Relaxed structures: TiB

Biaxial strain was applied to TiB in the (100) plane. Positive strain is tensile. The atoms and the rest of the lattice relaxed, so that the only stress is the imposed one.

TiB (Pnma), +1% biaxial strain in the (100) plane, relaxed in PBE (Quantum ESPRESSO):
{"group": "Pnma", "cell": {"a": 6.085, "b": 3.082, "c": 4.613}, "sites": [["B", "4c", 0.0299, 0.25, 0.5974], ["Ti", "4c", 0.1771, 0.25, 0.1234]]}

TiB (Pnma), +2% biaxial strain in the (100) plane, relaxed in PBE (Quantum ESPRESSO):
{"group": "Pnma", "cell": {"a": 6.057, "b": 3.113, "c": 4.659}, "sites": [["B", "4c", 0.0299, 0.25, 0.5962], ["Ti", "4c", 0.1768, 0.25, 0.1245]]}

TiB (Pnma), +3% biaxial strain in the (100) plane, relaxed in PBE (Quantum ESPRESSO):
{"group": "Pnma", "cell": {"a": 6.03, "b": 3.143, "c": 4.705}, "sites": [["B", "4c", 0.03, 0.25, 0.595], ["Ti", "4c", 0.1764, 0.25, 0.1257]]}

TiB (Pnma), +3% biaxial strain in the (100) plane, other dimensions held, relaxed in PBE (Quantum ESPRESSO):
{"group": "Pnma", "cell": {"a": 6.113, "b": 3.143, "c": 4.705}, "sites": [["B", "4c", 0.0296, 0.25, 0.5951], ["Ti", "4c", 0.1772, 0.25, 0.1254]]}
